Relaxed structures: TaWCo3Cu

Biaxial strain was applied to TaWCo3Cu in the (0001) plane. Positive strain is tensile. Indices refer to the conventional cell of the ordered crystal (R3m). On the cubic axes of the simpler crystal in which Co and Cu aren't told apart, (0001) is of the type {111}. The atoms and the rest of the lattice relaxed, so that the only stress is the imposed one.

TaWCo3Cu (R3m), -0.5% biaxial strain in the (0001) plane, relaxed in LDA (VASP):
{"group": "R3m", "cell": {"a": 4.663, "c": 11.277}, "sites": [["Co", "9b", 0.1667, 0.3334, 0.2071], ["Cu", "3a", 0, 0, 0.3732], ["Ta", "3a", 0, 0, 0.7521], ["W", "3a", 0, 0, 0.0035]]}

TaWCo3Cu (R3m), +0.5% biaxial strain in the (0001) plane, relaxed in LDA (VASP):
{"group": "R3m", "cell": {"a": 4.71, "c": 11.189}, "sites": [["Co", "9b", 0.1668, 0.3336, 0.2068], ["Cu", "3a", 0, 0, 0.373], ["Ta", "3a", 0, 0, 0.752], ["W", "3a", 0, 0, 0.0046]]}

TaWCo3Cu (R3m), +1% biaxial strain in the (0001) plane, relaxed in LDA (VASP):
{"group": "R3m", "cell": {"a": 4.734, "c": 11.147}, "sites": [["Co", "9b", 0.1669, 0.3337, 0.2067], ["Cu", "3a", 0, 0, 0.3729], ["Ta", "3a", 0, 0, 0.752], ["W", "3a", 0, 0, 0.005]]}

TaWCo3Cu (R3m), +1% biaxial strain in the (0001) plane, other dimensions held, relaxed in LDA (VASP):
{"group": "R3m", "cell": {"a": 4.734, "c": 11.233}, "sites": [["Co", "9b", 0.1669, 0.3338, 0.2066], ["Cu", "3a", 0, 0, 0.3727], ["Ta", "3a", 0, 0, 0.7523], ["W", "3a", 0, 0, 0.0052]]}
